Relaxed structures: Cd3STe2

In Cd3STe2, one Te atom in 8 (site 2 of 4) was replaced by Cl or Sb. All runs used one cell of 24 atoms, in which the atoms and the lattice relaxed.

Cd3STe2 (P1), relaxed in r2SCAN:
24
Lattice="-0.0004 8.9491 -0.0001 2.5798 -4.4745 -7.3168 -11.6233 2.2378 -0.0054" pbc="T T T"
Cd -1.329 -2.237 -7.316
Cd -1.33 2.237 -7.316
Cd -9.033 2.237 -7.152
Cd -9.033 6.712 -7.152
Cd -5.141 0.001 -7.107
Cd -5.141 4.475 -7.108
S -5.263 0.001 -4.551
S -8.973 2.238 -4.577
S -5.264 4.475 -4.551
S -8.974 6.712 -4.578
Te -1.263 2.237 -4.537
Te -1.263 6.712 -4.537
Cd -10.112 0 -3.754
Cd -2.799 0 -3.75
Cd -6.481 2.238 -3.847
Cd -10.112 4.475 -3.754
Cd -2.799 4.475 -3.75
Cd -6.482 6.712 -3.847
Te -6.508 2.238 -0.989
Te -6.509 6.712 -0.989
Te -2.565 0 -0.944
Te -10.293 4.475 -0.904
Te -2.565 4.475 -0.944
Te -10.294 8.949 -0.904

Cd3STe2 (P1), relaxed in PBEsol:
24
Lattice="-0.0006 8.8582 -0.0001 2.5571 -4.4292 -7.2443 -11.5085 2.2153 -0.001" pbc="T T T"
Cd -1.317 -2.215 -7.239
Cd -1.317 2.214 -7.239
Cd -8.939 2.215 -7.081
Cd -8.939 6.644 -7.081
Cd -5.09 0.001 -7.029
Cd -5.09 4.43 -7.029
S -5.209 0.001 -4.499
S -8.882 2.215 -4.533
Te -1.246 2.215 -4.485
S -5.209 4.43 -4.499
S -8.882 6.644 -4.533
Te -1.246 6.644 -4.485
Cd -6.415 2.215 -3.804
Cd -6.415 6.644 -3.804
Cd -10.007 0 -3.72
Cd -2.77 0 -3.711
Cd -10.008 4.43 -3.72
Cd -2.771 4.429 -3.711
Te -6.448 2.215 -0.975
Te -6.448 6.645 -0.975
Te -2.541 0 -0.933
Te -10.19 4.43 -0.899
Te -2.541 4.429 -0.933
Te -10.191 8.859 -0.899

Cl substituting for Te (site 2 of 4) in Cd3STe2 (P1), 1 in 8, relaxed in r2SCAN:
24
Lattice="0.0065 8.9643 0.0038 2.5199 -4.4834 -7.2957 -11.5829 2.2326 -0.0799" pbc="T T T"
Cd -1.346 -2.214 -7.288
Cd -1.378 2.2 -7.296
Cd -8.999 2.225 -7.165
Cd -9.042 6.729 -7.153
Cd -5.151 -0.028 -7.141
Cd -5.229 4.495 -7.132
S -5.279 -0.015 -4.574
S -8.958 2.238 -4.618
S -5.317 4.483 -4.586
S -9.001 6.722 -4.615
Te -1.281 2.254 -4.509
Te -1.271 6.691 -4.503
Cd -6.467 2.227 -3.912
Cd -6.496 6.722 -3.908
Cd -10.059 0.013 -3.843
Cd -2.832 -0.012 -3.85
Cd -10.06 4.464 -3.84
Cd -2.89 4.473 -3.808
Te -6.434 2.2 -1.03
Te -10.274 4.455 -0.979
Te -2.505 4.481 -0.988
Te -6.48 6.75 -1.023
Te -10.322 8.984 -0.986
Cl -2.569 8.961 -0.893

Cl substituting for Te (site 2 of 4) in Cd3STe2 (P1), 1 in 8, relaxed in PBEsol:
24
Lattice="0.0015 8.8729 0.0027 2.502 -4.4382 -7.2222 -11.4587 2.2163 -0.0683" pbc="T T T"
Cd -1.318 -2.199 -7.214
Cd -1.355 2.184 -7.223
Cd -5.076 -0.026 -7.052
Cd -8.894 2.205 -7.084
Cd -8.947 6.669 -7.084
Cd -5.169 4.452 -7.047
S -8.862 2.22 -4.561
S -8.909 6.661 -4.567
S -5.215 -0.01 -4.513
Te -1.261 2.24 -4.459
S -5.266 4.442 -4.526
Te -1.255 6.617 -4.453
Cd -6.395 2.207 -3.861
Cd -6.43 6.661 -3.86
Cd -9.949 0.019 -3.793
Cd -2.785 -0.011 -3.802
Cd -9.952 4.426 -3.79
Cd -2.864 4.428 -3.765
Te -6.37 2.18 -1.014
Te -10.153 4.419 -0.961
Te -2.477 4.437 -0.978
Te -6.422 6.687 -1.009
Te -10.215 8.897 -0.972
Cl -2.545 8.87 -0.901

Sb substituting for Te (site 2 of 4) in Cd3STe2 (P1), 1 in 8, relaxed in r2SCAN:
24
Lattice="-0.0057 8.7941 0.0168 2.6261 -4.4126 -7.346 -11.7597 2.206 0.0211" pbc="T T T"
Cd -1.372 -2.279 -7.327
Cd -1.365 2.229 -7.315
Cd -9.128 2.193 -7.158
Cd -5.224 -0.002 -7.117
Cd -5.19 4.386 -7.106
Cd -9.189 6.579 -7.139
S -5.318 0.001 -4.574
S -9.059 2.197 -4.581
S -9.037 6.591 -4.556
Te -1.251 -2.179 -4.547
Te -1.256 2.171 -4.535
S -5.281 4.392 -4.549
Cd -6.563 2.199 -3.853
Cd -6.548 6.587 -3.841
Cd -10.215 -0.015 -3.738
Cd -2.886 -0.011 -3.672
Cd -10.219 4.403 -3.736
Cd -2.808 4.395 -3.741
Te -6.582 2.222 -0.992
Te -6.569 6.595 -0.981
Sb -2.552 0.002 -0.934
Te -10.407 4.399 -0.89
Te -2.602 4.393 -0.915
Te -10.384 8.807 -0.871

Sb substituting for Te (site 2 of 4) in Cd3STe2 (P1), 1 in 8, relaxed in PBEsol:
24
Lattice="-0.005 8.6983 0.0102 2.6011 -4.3589 -7.2729 -11.6447 2.1811 0.0209" pbc="T T T"
Cd -1.359 -2.244 -7.255
Cd -1.35 2.214 -7.241
Cd -9.041 2.175 -7.093
Cd -9.09 6.512 -7.073
Cd -5.177 0.004 -7.043
Cd -5.137 4.341 -7.036
Te -1.237 -2.149 -4.501
S -5.267 0.003 -4.526
Te -1.242 2.145 -4.489
S -8.971 2.176 -4.542
S -5.225 4.346 -4.504
S -8.949 6.522 -4.519
Cd -6.499 2.179 -3.815
Cd -6.484 6.517 -3.804
Cd -10.118 -0.011 -3.706
Cd -2.775 4.348 -3.706
Cd -10.121 4.358 -3.709
Cd -2.862 -0.008 -3.638
Te -6.52 2.197 -0.983
Te -6.504 6.519 -0.975
Sb -2.522 0.002 -0.926
Te -10.305 4.349 -0.891
Te -2.577 4.348 -0.91
Te -10.279 8.71 -0.873
